Relaxed structures: Ti2CAs

The crystal structure of Ti2CAs was changed from P63/mmc to R3m or R-3m. The composition was held, and the atoms and the lattice relaxed within each structure's symmetry.

Ti2CAs (P63/mmc), relaxed in MS-PBEl (VASP):
{"group": "P6_3/mmc", "cell": {"a": 3.189, "c": 12.058}, "sites": [["As", "2c", "1/3", "2/3", 0.25], ["C", "2a", 0, 0, 0], ["Ti", "4f", "1/3", "2/3", 0.5949]]}

Ti2CAs (P63/mmc), relaxed in TPSS (VASP):
{"group": "P6_3/mmc", "cell": {"a": 3.184, "c": 12.067}, "sites": [["As", "2c", "1/3", "2/3", 0.25], ["C", "2a", 0, 0, 0], ["Ti", "4f", "1/3", "2/3", 0.5943]]}

Ti2CAs (R3m), relaxed in PBEsol (our DFT code):
{"group": "R3m", "cell": {"a": 3.117, "c": 18.435}, "sites": [["As", "3a", 0, 0, 0.227], ["C", "3a", 0, 0, 0.3963], ["Ti", "3a", 0, 0, 0.79], ["Ti", "3a", 0, 0, 0.9997]]}

Ti2CAs (R-3m), relaxed in LDA (Quantum ESPRESSO):
{"group": "R-3m", "cell": {"a": 3.155, "c": 17.783}, "sites": [["As", "3b", 0, 0, 0.5], ["C", "3a", 0, 0, 0], ["Ti", "6c", 0, 0, 0.2711]]}

Ti2CAs (R-3m), relaxed in MS-PBEl (VASP):
{"group": "R-3m", "cell": {"a": 3.235, "c": 17.805}, "sites": [["As", "3b", 0, 0, 0.5], ["C", "3a", 0, 0, 0], ["Ti", "6c", 0, 0, 0.2696]]}

Ti2CAs (R-3m), relaxed in TPSS (VASP):
{"group": "R-3m", "cell": {"a": 3.221, "c": 17.92}, "sites": [["As", "3b", 0, 0, 0.5], ["C", "3a", 0, 0, 0], ["Ti", "6c", 0, 0, 0.2705]]}
